Relaxed structures: CdHgSeTe

In CdHgSeTe, every Cd atom was replaced by Mg, Mn or Zn. Each began in the structure of CdHgSeTe, and the atoms and the lattice relaxed within its symmetry.

MnHgSeTe (P3m1), spin-polarized, not the ground state, relaxed in PBEsol (VASP):
{"group": "P3m1", "cell": {"a": 4.385, "c": 7.103}, "sites": [["Hg", "1c", "2/3", "1/3", 0.9896], ["Mn", "1a", 0, 0, 0.5144], ["Se", "1a", 0, 0, 0.8613], ["Te", "1c", "2/3", "1/3", 0.3847]]}

MgHgSeTe (P3m1), held on the lattice of CdHgSeTe, relaxed in PBEsol (VASP):
{"group": "P3m1", "cell": {"a": 4.467, "c": 7.307}, "sites": [["Hg", "1c", "2/3", "1/3", 0.9888], ["Mg", "1a", 0, 0, 0.5153], ["Se", "1a", 0, 0, 0.8704], ["Te", "1c", "2/3", "1/3", 0.3755]]}
